Computed properties of La3Pt3P2 (Cmcm)

The starting structure is a calculated one from the Alexandria database (agm005579868).

Our DFT code relaxed the cell in r2SCAN, with our DFT code's soft PAW datasets, plane waves to 500 eV, Gaussian smearing of 0.1 eV. That geometry also served for the hybrid HSE06 (our DFT code). A copy was also relaxed with PBEsol (our DFT code).

Computing times, on virtual CPUs of a shared AMD EPYC server
Method | k-points | One run
r2SCAN (our DFT code) | 9×9×2 | 2.7 min on 2 CPUs
r2SCAN (VASP) | 9×9×2 | not given
PBEsol (our DFT code) | 9×9×2 | 2.6 min on 1 CPU
r2SCAN+SOC (our DFT code) | 9×9×2 | 3.6 min on 6 CPUs
HLE17 (VASP) | 9×9×2 | not given
HSE06 (our DFT code) | 9×9×2 | 1.7 min on 16 CPUs
One run is the wall time to compute the 16-atom cell from scratch, at fixed geometry with those k-points, plus any analysis of its bands, orbitals and charges, which differs between methods.

The formation energy's elemental references include orthorhombic P. HSE06 tends to make a metal's bands too wide and its moments too large, so a GGA is often nearer to measurement. The density of states is a broadened average over interpolated bands, and can be 20% or more from the value at the Fermi level itself.

data_La3Pt3P2
_symmetry_space_group_name_H-M 'Cmcm'
_symmetry_Int_Tables_number 63
_cell_length_a 4.162
_cell_length_b 11.162
_cell_length_c 15.624
_cell_angle_alpha 90
_cell_angle_beta 90
_cell_angle_gamma 90
loop_
_atom_site_label
_atom_site_fract_x
_atom_site_fract_y
_atom_site_fract_z
P1 0 0.338 0.1138
La1 0 0.0879 0.75
La2 0 0.6295 0.0913
Pt1 0 0.192 0.25
Pt2 0 0.0869 0.5589

Property | Method and value
Formation energy (eV/atom) | r2SCAN gives −1.387, PBEsol gives −1.245
Volume per atom (Å³) | r2SCAN gives 22.68, PBEsol gives 21.91
Bulk modulus (GPa) | PBEsol gives 98
Density of states within 0.4 eV of E_F (states/eV per atom) | r2SCAN gives 0.43, HSE06 gives 0.35, PBEsol gives 0.51
Shear modulus (GPa) | PBEsol gives 36
Debye temperature from elasticity (K) | PBEsol gives 225

It has no band gap in r2SCAN. It has none in HSE06 either. HLE17 in the program VASP disagrees on the density of states within 0.4 eV of E_F, giving 1.01 states/eV per atom.

At 0 K, PBEsol finds no imaginary vibration at the zone centre.